Relaxed structures from a DFT study of Cr on La's site in La2O3 (P-3m1)

They can include metastable forms and reference structures, such as a clean host or a free molecule. Learned potentials proposed many of the starting structures, and made any amorphous part.

A periodic cell (CrLa23O36, charge -3, net moment 4 μB), relaxed in DD-RSH-CAM:
60
Lattice="7.8705 0 -6.1266 -3.9353 6.8161 -6.1266 3.9353 6.8161 6.1266" pbc="T T T"
Cr 3.94 8.146 -10.436
O 1.891 5.611 -8.364
O 6.073 5.758 -8.291
La 2.067 7.873 -7.784
La 5.821 7.994 -7.775
La 4.014 4.628 -7.696
O 3.894 9.24 -7.232
O 5.673 3.577 -6.313
O 3.861 6.568 -6.117
O -0.012 6.695 -6.145
O 6.238 10.362 -6.01
La 3.932 9.104 -4.773
La 1.956 5.693 -4.667
La -0.01 9.239 -4.651
La 3.922 2.273 -4.623
La 5.885 5.612 -4.636
La -1.917 5.705 -4.569
La 7.882 9.055 -4.633
La 6.032 12.408 -4.608
O 5.899 1.154 -4.167
O 5.86 7.948 -4.094
O 1.957 8.018 -4.098
O -1.96 8.06 -4.099
O 3.937 11.352 -4.091
O 3.9 4.498 -3.962
O 0.021 4.506 -3.912
O 8.012 11.276 -3.945
O 7.854 4.69 -3.826
O 1.951 5.769 -2.265
O 3.905 9.097 -2.261
O 4.01 2.21 -2.191
O 5.841 5.758 -2.233
O -0.02 9.094 -2.224
O 7.838 9.061 -2.205
O 2.007 12.525 -2.191
O 0.028 2.273 -2.081
O 9.814 5.768 -2.04
La 1.956 7.986 -1.586
La 5.863 8 -1.575
La 3.912 11.335 -1.567
La 1.999 1.141 -1.456
La 0.076 4.546 -1.456
La 3.906 4.554 -1.537
La 7.802 4.719 -1.509
La 0.004 11.401 -1.471
La 9.835 8.059 -1.432
O 2.189 3.634 -0.17
O 7.698 6.878 -0.066
O 2.021 10.168 -0.057
O 0.149 6.79 0.036
O 3.951 6.937 -0.002
O 5.802 10.183 -0.004
O 0.105 13.469 -0.035
O 5.576 3.734 0.111
La 5.861 5.717 1.51
La 3.944 9.084 1.54
La 1.902 5.703 1.593
O 5.898 8.002 2.247
O 3.873 4.632 2.279
O 2.005 7.974 2.263
